Relaxed structures: ScZnIn2

In ScZnIn2, every Sc atom was replaced by Ti, Y or La. Each began in the structure of ScZnIn2, and the atoms and the lattice relaxed within its symmetry.

ScZnIn2 (P4/mmm), relaxed in AM05 (VASP):
{"group": "P4/mmm", "cell": {"a": 4.317, "c": 4.241}, "sites": [["In", "2e", 0, 0.5, 0.5], ["Sc", "1a", 0, 0, 0], ["Zn", "1c", 0.5, 0.5, 0]]}

TiZnIn2 (P4/mmm), relaxed in AM05 (VASP):
{"group": "P4/mmm", "cell": {"a": 4.205, "c": 4.1}, "sites": [["In", "2e", 0, 0.5, 0.5], ["Ti", "1a", 0, 0, 0], ["Zn", "1c", 0.5, 0.5, 0]]}

YZnIn2 (P4/mmm), relaxed in AM05 (VASP):
{"group": "P4/mmm", "cell": {"a": 4.429, "c": 4.428}, "sites": [["In", "2e", 0, 0.5, 0.5], ["Y", "1a", 0, 0, 0], ["Zn", "1c", 0.5, 0.5, 0]]}

LaZnIn2 (P4/mmm), unstable to distortion according to a learned potential, relaxed in PBEsol (our DFT code):
{"group": "P4/mmm", "cell": {"a": 4.576, "c": 4.651}, "sites": [["In", "2e", 0, 0.5, 0.5], ["La", "1a", 0, 0, 0], ["Zn", "1c", 0.5, 0.5, 0]]}

LaZnIn2 (P4/mmm), unstable to distortion according to a learned potential, relaxed in AM05 (VASP):
{"group": "P4/mmm", "cell": {"a": 4.579, "c": 4.651}, "sites": [["In", "2e", 0, 0.5, 0.5], ["La", "1a", 0, 0, 0], ["Zn", "1c", 0.5, 0.5, 0]]}

TiZnIn2 (P4/mmm), held on the lattice of ScZnIn2, relaxed in r2SCAN (our DFT code):
{"group": "P4/mmm", "cell": {"a": 4.35, "c": 4.28}, "sites": [["In", "2e", 0, 0.5, 0.5], ["Ti", "1a", 0, 0, 0], ["Zn", "1c", 0.5, 0.5, 0]]}

TiZnIn2 (P4/mmm), held on the lattice of ScZnIn2, relaxed in PBEsol (our DFT code):
{"group": "P4/mmm", "cell": {"a": 4.314, "c": 4.238}, "sites": [["In", "2e", 0, 0.5, 0.5], ["Ti", "1a", 0, 0, 0], ["Zn", "1c", 0.5, 0.5, 0]]}

TiZnIn2 (P4/mmm), held on the lattice of ScZnIn2, relaxed in AM05 (VASP):
{"group": "P4/mmm", "cell": {"a": 4.317, "c": 4.241}, "sites": [["In", "2e", 0, 0.5, 0.5], ["Ti", "1a", 0, 0, 0], ["Zn", "1c", 0.5, 0.5, 0]]}
